Computed properties of NbTa3O8 (Cm)

This crystal was derived from NbV3O8 (Cm; itself made from VO2 by substitution) by replacing V by Ta.

PBEsol: plane-wave DFT, gave the structure
MACE-MPA-0: machine-learned potential, relaxed for itself

Computing times, on virtual CPUs of a shared Intel Xeon (Granite Rapids) server
Method | k-points | One run
PBEsol | 9×9×5 | 2.9 min on 2 CPUs
r2SCAN | 9×9×5 | 3.9 min on 2 CPUs
HSE03 | 5×5×3 | 3.5 min on 4 CPUs
MACE-MPA-0 | n/a | under 1 s on 1 CPU
One run is the wall time to compute the 12-atom cell from scratch, at fixed geometry with those k-points, plus any analysis of its bands, orbitals and charges, which differs between methods.

A machine-learned potential finds that this structure, once disturbed, distorts and gains at least 29 meV per atom. The density of states is a broadened average over interpolated bands, and can be 20% or more from the value at the Fermi level itself.

Property | PBEsol | MACE-MPA-0
Formation energy (eV/atom) | −2.602 | n/a
Volume per atom (Å³) | 12.87 | 13.51
Density of states within 0.4 eV of E_F (states/eV per atom) | 0.28 | n/a

It has no band gap in PBEsol, and the states at the Fermi level are mainly Ta d, Nb d and O p.

At 0 K, MACE-MPA-0 finds it unstable against strain.

The crystal is monoclinic (Cm). Its primitive cell in extended XYZ format, in Å:
12
Lattice="6.0997 -2.0346 -0.0499 6.0997 2.0346 -0.0499 -1.9362 0 6.24" pbc="T T T"
O 7.982 0 -0.013
O 2.294 0 6.168
O 8.228 0 4.132
O 2.02 0 1.963
O 6.156 0 2.224
O 4.139 0 3.92
O 10.251 0 1.844
O -0.009 0 4.33
Ta 8.146 0 1.892
Ta 6.065 0 4.349
Ta 4.195 0 1.796
Nb 2.113 0 4.237